Relaxed structures: Ti8Al2C3N3

The amount of O in Ti8Al2C3N3 was varied, by putting it in place of one N atom (site 2 of 2) in cells of 48 and 32 atoms. In each cell the atoms and the lattice relaxed.

Ti8Al2C3N3 (P-3m1), relaxed in r2SCAN:
{"group": "P-3m1", "cell": {"a": 3.032, "c": 23.428}, "sites": [["Al", "2d", "1/3", "2/3", 0.2527], ["C", "1a", 0, 0, 0], ["C", "2d", "1/3", "2/3", 0.8909], ["N", "1b", 0, 0, 0.5], ["N", "2d", "1/3", "2/3", 0.6041], ["Ti", "2c", 0, 0, 0.155], ["Ti", "2c", 0, 0, 0.3482], ["Ti", "2d", "1/3", "2/3", 0.0515], ["Ti", "2d", "1/3", "2/3", 0.4471]]}

Ti8Al2C3N3 (P-3m1), relaxed in PBEsol:
{"group": "P-3m1", "cell": {"a": 3.014, "c": 23.26}, "sites": [["Al", "2d", "1/3", "2/3", 0.2525], ["C", "1a", 0, 0, 0], ["C", "2d", "1/3", "2/3", 0.8913], ["N", "1b", 0, 0, 0.5], ["N", "2d", "1/3", "2/3", 0.6044], ["Ti", "2c", 0, 0, 0.1548], ["Ti", "2c", 0, 0, 0.3485], ["Ti", "2d", "1/3", "2/3", 0.0515], ["Ti", "2d", "1/3", "2/3", 0.4471]]}

Ti8Al2C3N3 (P-3m1), relaxed in HSE06:
{"group": "P-3m1", "cell": {"a": 3.015, "c": 23.332}, "sites": [["Al", "2d", "1/3", "2/3", 0.2528], ["C", "1a", 0, 0, 0], ["C", "2d", "1/3", "2/3", 0.891], ["N", "1b", 0, 0, 0.5], ["N", "2d", "1/3", "2/3", 0.604], ["Ti", "2c", 0, 0, 0.1547], ["Ti", "2c", 0, 0, 0.3483], ["Ti", "2d", "1/3", "2/3", 0.0514], ["Ti", "2d", "1/3", "2/3", 0.4471]]}

O substituting for N (site 2 of 2) in Ti8Al2C3N3 (P-3m1), 11.1% O, relaxed in r2SCAN:
{"group": "P31m", "cell": {"a": 5.25, "c": 23.449}, "sites": [["Al", "1a", 0, 0, 0.2525], ["Al", "2b", "1/3", "2/3", 0.2525], ["Al", "3c", 0, 0.3341, 0.7476], ["C", "1a", 0, 0, 0.891], ["C", "2b", "1/3", "2/3", 0.8911], ["C", "3c", 0, 0.3333, 0.1091], ["C", "3c", 0, 0.6667, 0], ["N", "2b", "1/3", "2/3", 0.6042], ["N", "3c", 0, 0.3327, 0.3957], ["N", "3c", 0, 0.6668, 0.5005], ["O", "1a", 0, 0, 0.6027], ["Ti", "1a", 0, 0, 0.0516], ["Ti", "1a", 0, 0, 0.4484], ["Ti", "2b", "1/3", "2/3", 0.0516], ["Ti", "2b", "1/3", "2/3", 0.446], ["Ti", "3c", 0, 0.3334, 0.9485], ["Ti", "3c", 0, 0.3495, 0.5521], ["Ti", "3c", 0, 0.663, 0.6529], ["Ti", "3c", 0, 0.6665, 0.845], ["Ti", "3c", 0, 0.6666, 0.155], ["Ti", "3c", 0, 0.6673, 0.348]]}

O substituting for N (site 2 of 2) in Ti8Al2C3N3 (P-3m1), 11.1% O, relaxed in PBEsol:
{"group": "P31m", "cell": {"a": 5.219, "c": 23.273}, "sites": [["Al", "1a", 0, 0, 0.2524], ["Al", "2b", "1/3", "2/3", 0.2524], ["Al", "3c", 0, 0.334, 0.7477], ["C", "1a", 0, 0, 0.8913], ["C", "2b", "1/3", "2/3", 0.8914], ["C", "3c", 0, 0.3333, 0.1087], ["C", "3c", 0, 0.6667, 0], ["N", "2b", "1/3", "2/3", 0.6044], ["N", "3c", 0, 0.3327, 0.3955], ["N", "3c", 0, 0.667, 0.5005], ["O", "1a", 0, 0, 0.6033], ["Ti", "1a", 0, 0, 0.0516], ["Ti", "1a", 0, 0, 0.4482], ["Ti", "2b", "1/3", "2/3", 0.0516], ["Ti", "2b", "1/3", "2/3", 0.4463], ["Ti", "3c", 0, 0.3334, 0.9484], ["Ti", "3c", 0, 0.3474, 0.5521], ["Ti", "3c", 0, 0.6636, 0.6523], ["Ti", "3c", 0, 0.6666, 0.8451], ["Ti", "3c", 0, 0.6666, 0.1549], ["Ti", "3c", 0, 0.667, 0.3484]]}

O substituting for N (site 2 of 2) in Ti8Al2C3N3 (P-3m1), 11.1% O, relaxed in HSE06:
{"group": "P31m", "cell": {"a": 5.223, "c": 23.345}, "sites": [["Al", "1a", 0, 0, 0.2526], ["Al", "2b", "1/3", "2/3", 0.2526], ["Al", "3c", 0, 0.3345, 0.7475], ["C", "1a", 0, 0, 0.891], ["C", "2b", "1/3", "2/3", 0.8912], ["C", "3c", 0, 0.3333, 0.109], ["C", "3c", 0, "2/3", 0.0001], ["N", "2b", "1/3", "2/3", 0.6044], ["N", "3c", 0, 0.3324, 0.3957], ["N", "3c", 0, 0.6669, 0.5004], ["O", "1a", 0, 0, 0.6021], ["Ti", "1a", 0, 0, 0.0515], ["Ti", "1a", 0, 0, 0.4486], ["Ti", "2b", "1/3", "2/3", 0.0515], ["Ti", "2b", "1/3", "2/3", 0.4455], ["Ti", "3c", 0, 0.3335, 0.9486], ["Ti", "3c", 0, 0.3522, 0.5523], ["Ti", "3c", 0, 0.6623, 0.6528], ["Ti", "3c", 0, 0.6664, 0.8454], ["Ti", "3c", 0, 0.6666, 0.1548], ["Ti", "3c", 0, 0.6676, 0.3481]]}

O substituting for N (site 2 of 2) in Ti8Al2C3N3 (P-3m1), 16.7% O, relaxed in r2SCAN:
32
Lattice="3.0317 0 0 -1.5159 2.6256 0 0 0 46.9003" pbc="T T T"
C 0 0 -0.004
Ti 0 1.75 1.204
C 1.516 0.875 2.552
Ti 0 0 3.629
Al 0 1.75 5.917
Ti 0 0 8.163
N 1.516 0.875 9.26
Ti 0 1.75 10.484
N 0 0 11.737
Ti 1.516 0.875 12.874
O 0 1.75 14.119
Ti 0 0 15.354
Al 1.516 0.875 17.537
Ti 0 0 19.826
C 0 1.75 20.906
Ti 1.516 0.875 22.252
C 0 0 23.462
Ti 0 1.75 24.668
C 1.516 0.875 26.018
Ti 0 0 27.095
Al 0 1.75 29.384
Ti 0 0 31.621
N 1.516 0.875 32.739
Ti 0 1.75 33.939
N 0 0 35.179
Ti 1.516 0.875 36.419
N 0 1.75 37.619
Ti 0 0 38.736
Al 1.516 0.875 40.974
Ti 0 0 43.262
C 0 1.75 44.339
Ti 1.516 0.875 45.689

O substituting for N (site 2 of 2) in Ti8Al2C3N3 (P-3m1), 16.7% O, relaxed in PBEsol:
32
Lattice="3.0147 0 0 -1.5073 2.6108 0 0 0 46.5212" pbc="T T T"
C 0 0 0.001
Ti 0 1.741 1.2
C 1.507 0.87 2.529
Ti 0 0 3.602
Al 0 1.741 5.873
Ti 0 0 8.118
N 1.507 0.87 9.197
Ti 0 1.741 10.404
N 0 0 11.652
Ti 1.507 0.87 12.798
O 0 1.741 14.028
Ti 0 0 15.2
Al 1.507 0.87 17.389
Ti 0 0 19.658
C 0 1.741 20.733
Ti 1.507 0.87 22.061
C 0 0 23.261
Ti 0 1.741 24.458
C 1.507 0.87 25.79
Ti 0 0 26.862
Al 0 1.741 29.136
Ti 0 0 31.369
N 1.507 0.87 32.465
Ti 0 1.741 33.662
N 0 0 34.892
Ti 1.507 0.87 36.121
N 0 1.741 37.318
Ti 0 0 38.414
Al 1.507 0.87 40.648
Ti 0 0 42.921
C 0 1.741 43.993
Ti 1.507 0.87 45.325

O substituting for N (site 2 of 2) in Ti8Al2C3N3 (P-3m1), 16.7% O, relaxed in HSE06:
32
Lattice="3.017 0 0 -1.5085 2.6128 0 0 0 46.6629" pbc="T T T"
C 0 0 -0.001
Ti 0 1.742 1.199
C 1.509 0.871 2.541
Ti 0 0 3.608
Al 0 1.742 5.894
Ti 0 0 8.13
N 1.509 0.871 9.214
Ti 0 1.742 10.43
N 0 0 11.682
Ti 1.509 0.871 12.821
O 0 1.742 14.037
Ti 0 0 15.267
Al 1.509 0.871 17.438
Ti 0 0 19.728
C 0 1.742 20.798
Ti 1.509 0.871 22.139
C 0 0 23.339
Ti 0 1.742 24.537
C 1.509 0.871 25.881
Ti 0 0 26.949
Al 0 1.742 29.236
Ti 0 0 31.467
N 1.509 0.871 32.576
Ti 0 1.742 33.768
N 0 0 35.001
Ti 1.509 0.871 36.234
N 0 1.742 37.425
Ti 0 0 38.534
Al 1.509 0.871 40.766
Ti 0 0 43.052
C 0 1.742 44.12
Ti 1.509 0.871 45.464
